Tetragonal Cd5SSe4 from first principles

This crystal was modelled from Pb5SSe4 (I4/m; itself made from PbSe by substitution) by replacing Pb by Cd.

GPAW relaxed the cell in PBEsol, with GPAW's PBE PAW data sets, plane waves to 550 eV, Gaussian smearing of 0.1 eV. That geometry also served for mTASK (VASP). A copy was also relaxed with the machine-learned potential PET-OMat-S and r2SCAN (VASP).

Computing times, on virtual CPUs of a shared Intel Xeon server
Method | k-points | One run
PBEsol (GPAW) | 6×6×6 | 2.8 min on 4 CPUs
r2SCAN (VASP) | 6×6×6 | not given
mTASK (VASP) | 6×6×6 | not given
HSE06 (VASP) | 6×6×6 | not given
PET-OMat-S | n/a | under 1 s on 1 CPU
One run is the wall time to compute the 10-atom cell from scratch, at fixed geometry with those k-points, plus any analysis of its bands, orbitals and charges, which differs between methods. HSE06 (VASP) takes its exact exchange from every second k-point along each axis.

The formation energy's elemental references include the S8 molecule. mTASK is a more strongly nonlocal form of the meta-GGA TASK, made for the gaps of low-dimensional materials. The density of states is a broadened average over interpolated bands, and can be 20% or more from the value at the Fermi level itself.

The crystal is tetragonal (I4/m). Its primitive cell in extended XYZ format, in Å:
10
Lattice="-4.4069 4.4069 2.7917 4.4069 -4.4069 2.7917 4.4069 4.4069 -2.7917" pbc="T T T"
S 0 0 2.792
Se 0.875 2.639 0
Se -1.768 3.532 2.792
Se 6.175 0.875 0
Se 3.532 1.768 2.792
Cd 0 0 0
Cd 1.842 5.265 0
Cd 3.549 1.842 0
Cd 0.858 2.565 2.792
Cd 2.565 -0.858 2.792

Property | Method and value
Band gap (eV) | PBEsol gives 0.00, mTASK gives 0.63
Formation energy (eV/atom) | PBEsol gives −0.482, PET-OMat-S gives −0.485, r2SCAN gives −0.655
Volume per atom (Å³) | PBEsol gives 21.69, PET-OMat-S gives 23.19, r2SCAN gives 22.56
Bulk modulus (GPa) | PET-OMat-S gives 61
Density of states at E_F (states/eV per atom) | PBEsol gives 0.30

It has no band gap in PBEsol, and the states at the Fermi level are mainly Se p.

At 0 K, PET-OMat-S finds it unstable, with imaginary vibration in a supercell of 80 atoms (down to 33i cm⁻¹).